Relaxed structures: BeMg3Hg3S7

In BeMg3Hg3S7, every S atom was replaced by Se or Te. Each began in the structure of BeMg3Hg3S7, and the atoms and the lattice relaxed within its symmetry.

BeMg3Hg3Se7 (R3m), held on the lattice of BeMg3Hg3S7, relaxed in LDA (VASP):
{"group": "R3m", "cell": {"a": 3.946, "c": 68.515}, "sites": [["Be", "3a", 0, 0, 0.4303], ["Hg", "3a", 0, 0, 0.0022], ["Hg", "3a", 0, 0, 0.5708], ["Hg", "3a", 0, 0, 0.7208], ["Mg", "3a", 0, 0, 0.14], ["Mg", "3a", 0, 0, 0.2848], ["Mg", "3a", 0, 0, 0.8535], ["Se", "3a", 0, 0, 0.0383], ["Se", "3a", 0, 0, 0.1751], ["Se", "3a", 0, 0, 0.3199], ["Se", "3a", 0, 0, 0.4614], ["Se", "3a", 0, 0, 0.6071], ["Se", "3a", 0, 0, 0.7573], ["Se", "3a", 0, 0, 0.8885]]}
